Crystal record: In2PSb (C2/m)

This crystal was derived from Ga2PSb (C2/m; itself made from GaSb by substitution) by replacing Ga by In.

How was it computed?
VASP relaxed the cell in PBEsol, with PBE PAW potentials (P, In_d, Sb), a 450 eV cutoff, Gaussian smearing of 0.1 eV. A copy was also relaxed with the machine-learned potential PET-OMAD-S.

Computing times, on virtual CPUs of a shared Intel Xeon server
Method | k-points | One run
PBEsol (VASP) | 11×11×5 | 87 s on 1 CPU
r2SCAN (VASP) | 11×11×5 | 4.8 min on 1 CPU
HSE06 (VASP) | 12×12×6 | 45 min on 16 CPUs
PET-OMAD-S | n/a | under 1 s on 1 CPU
One run is the wall time to compute the 4-atom cell from scratch, at fixed geometry with those k-points, plus any analysis of its bands, orbitals and charges, which differs between methods. HSE06 (VASP) takes its exact exchange from every second k-point along each axis.

The relaxed crystal lies within 0.1 Å of the higher symmetry R-3m. In a test of crystals so near a higher symmetry, about one in twenty had stopped over 1 meV per atom short of its minimum. The formation energy's elemental references include orthorhombic P. The thermal expansion is from quasi-harmonic theory to first order, for the perfect crystal. Against 85 measured crystals, PBEsol's mean coefficient was typically 8% off in insulators and 12% in metals, mostly too low, and one time in ten a quarter off or more. The phonons were computed in supercells, with k-meshes of their own and a smearing of 0.3 eV. The learned potential's expansion is only a rough guide: typically 10% off PBEsol's, and at times a third or more. A metal's electrons add a small part, which the learned potential leaves out. The heat capacity is that of harmonic phonons and any free electrons at the static lattice, with the work of expansion. Against 97 measured crystals, PBEsol's heat capacity was typically 1.5% off, and one time in ten 5% or more.

Where are the atoms?
{"space_group": "C2/m (No. 12)", "abc_angstrom": [6.833, 3.933, 7.451], "angles": [90, 107.93, 90], "sites": [["P", "2b", 0, 0.5, 0], ["In", "4i", 0.2379, 0, 0.213], ["Sb", "2c", 0, 0, 0.5]]}

What is known of its stability?
At 0 K, PBEsol finds no imaginary vibration at the zone centre.

What does the calculation predict?
Property | PBEsol | PET-OMAD-S
Formation energy (eV/atom) | −0.010 | −0.013
Volume per atom (Å³) | 23.81 | 23.83
Mean linear thermal expansion coefficient at 300 K (10⁻⁶/K) | 17.8 | 20.3
Heat capacity at constant pressure at 300 K (J/(K·mol of atoms)) | 25.3 | 25.2

It has no band gap in PBEsol. It has none in HSE06 either. BEEF-vdW in the program VASP disagrees on the volume per atom, giving 25.67 Å³.